Relaxed structures: TiNbCo4

In TiNbCo4, one Co atom in 16 was replaced by Ni or Au. All runs used one cell of 24 atoms, in which the atoms and the lattice relaxed.

TiNbCo4 (F-43m), relaxed in LDA (VASP):
{"group": "F-43m", "cell": {"a": 6.537}, "sites": [["Co", "16e", 0.1243, 0.1243, 0.6243], ["Nb", "4a", 0, 0, 0], ["Ti", "4c", 0.25, 0.25, 0.25]]}

Ni substituting for Co in TiNbCo4 (F-43m), 1 in 16, relaxed in LDA (VASP):
{"group": "R3m", "cell": {"a": 9.256, "c": 11.312}, "sites": [["Co", "9b", 0.0829, 0.1657, 0.5445], ["Co", "9b", 0.1676, 0.0838, 0.2089], ["Co", "9b", 0.1689, 0.3378, 0.7087], ["Co", "18c", 0.0009, 0.2506, 0.8732], ["Nb", "3a", 0, 0, 0.0014], ["Nb", "9b", 0.1678, 0.3355, 0.3322], ["Ni", "3a", 0, 0, 0.3772], ["Ti", "3a", 0, 0, 0.7528], ["Ti", "9b", 0.1671, 0.3343, 0.0822]]}

Au substituting for Co in TiNbCo4 (F-43m), 1 in 16, relaxed in LDA (VASP):
{"group": "R3m", "cell": {"a": 9.316, "c": 11.495}, "sites": [["Au", "3a", 0, 0, 0.3834], ["Co", "9b", 0.0837, 0.1674, 0.5595], ["Co", "9b", 0.1686, 0.0843, 0.2065], ["Co", "9b", 0.1762, 0.3525, 0.7067], ["Co", "18c", 0.0005, 0.2511, 0.8677], ["Nb", "3a", 0, 0, 0.0009], ["Nb", "9b", 0.1724, 0.3448, 0.3301], ["Ti", "3a", 0, 0, 0.759], ["Ti", "9b", 0.0069, 0.5035, 0.7474]]}
